Relaxed structures: ZnF2

Hydrostatic pressure was applied to ZnF2. The atoms and the lattice relaxed at each pressure.

ZnF2 (P42/mnm), at 4 GPa, relaxed in PBEsol (Quantum ESPRESSO):
{"group": "P4_2/mnm", "cell": {"a": 4.646, "c": 3.116}, "sites": [["F", "4f", 0.197, 0.803, 0.5], ["Zn", "2a", 0, 0, 0]]}

ZnF2 (P42/mnm), at 4 GPa, relaxed in PBE (GPAW):
{"group": "P4_2/mnm", "cell": {"a": 4.723, "c": 3.154}, "sites": [["F", "4f", 0.1967, 0.8033, 0.5], ["Zn", "2a", 0, 0, 0]]}

ZnF2 (P42/mnm), at 8 GPa, relaxed in PBEsol (Quantum ESPRESSO):
{"group": "P4_2/mnm", "cell": {"a": 4.591, "c": 3.101}, "sites": [["F", "4f", 0.1974, 0.8026, 0.5], ["Zn", "2a", 0, 0, 0]]}

ZnF2 (P42/mnm), at 8 GPa, relaxed in PBE (GPAW):
{"group": "P4_2/mnm", "cell": {"a": 4.662, "c": 3.137}, "sites": [["F", "4f", 0.1972, 0.8028, 0.5], ["Zn", "2a", 0, 0, 0]]}

ZnF2 (P42/mnm), at 16 GPa, relaxed in PBEsol (Quantum ESPRESSO):
{"group": "P4_2/mnm", "cell": {"a": 4.501, "c": 3.075}, "sites": [["F", "4f", 0.1975, 0.8025, 0.5], ["Zn", "2a", 0, 0, 0]]}

ZnF2 (P42/mnm), at 16 GPa, relaxed in PBE (GPAW):
{"group": "P4_2/mnm", "cell": {"a": 4.564, "c": 3.106}, "sites": [["F", "4f", 0.1975, 0.8025, 0.5], ["Zn", "2a", 0, 0, 0]]}
